LaScPtSi2 (I-4m2)

LaScPtSi2 was built from LaScRhSi2 (I-4m2) by replacing Rh by Pt.

Structure relaxed by r2SCAN in our DFT code. Relaxed separately: PBEsol (our DFT code).

Computing times, on virtual CPUs of a shared AMD EPYC server
Method | k-points | One run
r2SCAN (our DFT code) | 9×9×9 | 56 s on 1 CPU
PBEsol (our DFT code) | 9×9×9 | 25 s on 1 CPU
LAK (VASP) | 9×9×9 | not given
r2SCAN-L (VASP) | 9×9×9 | not given
HSE06 (our DFT code) | 7×7×7 | 44 s on 4 CPUs
HSE12s+SOC (our DFT code) | 7×7×7 | 3.6 min on 8 CPUs
One run is the wall time to compute the 5-atom cell from scratch, at fixed geometry with those k-points, plus any analysis of its bands, orbitals and charges, which differs between methods.

The plasma energy is the unscreened one, from the bands' slopes on the Fermi surface, which was sampled on a fine grid of its own, and not on the k-mesh. It is not the plasmon's energy, which is shifted by transitions between bands. Among metals that have been measured, Drude fits to optical data mostly come within 10% of such values for simple and noble metals. They are up to about 40% lower for transition metals and their compounds, and lower still for strongly correlated ones. The mean over directions is a root mean square. Spin-orbit coupling can matter with Pt: in tests on metals with 5d elements, it lowered the plasma energy by 5% typically and 17% at most. The resistivity is only the part that phonons cause in a perfect, ordered crystal, by the Boltzmann equation with harmonic phonons and no thermal expansion. In tests, half of 74 compounds measured 1.1 to 2 times r2SCAN's value, or 1.2 to 2.1 times PBEsol's, in part from their defects. A quarter measured more, carbides often several times as much, and a few about a third less than was computed. Spin-orbit coupling is left out, and can matter with Pt: in tests with Ta, W, Re, Ir and Pt, leaving it out put the resistivity 4 to 36% low. The mean over directions is the inverse of the mean conductivity, and is near a polycrystal's value.

The crystal is tetragonal (I-4m2). Its primitive cell in POSCAR format:
LaScPtSi2
1.0
0 -4.2661 0
-4.2661 0 0
2.133 -2.133 -5.4266
Si Sc Pt La
2 1 1 1
Direct
0.3891 0.6109 0.2218
0.6109 0.3891 0.7782
0.25 0.25 0.5
0.75 0.75 0.5
0 0 0

At 0 K, r2SCAN finds no imaginary vibration in a supercell of 135 atoms.

Formation energy (eV/atom): r2SCAN gives −1.075, PBEsol gives −1.038
Volume per atom (Å³): r2SCAN gives 19.75, PBEsol gives 19.21
Resistivity from phonons at 300 K (mean over directions), in μΩ cm: r2SCAN gives 33.0, PBEsol gives 33.5
Drude plasma energy (mean over directions), in eV: r2SCAN gives 2.26, PBEsol gives 2.19

It has no band gap in r2SCAN. It has none in HSE06 or HSE12s+SOC either.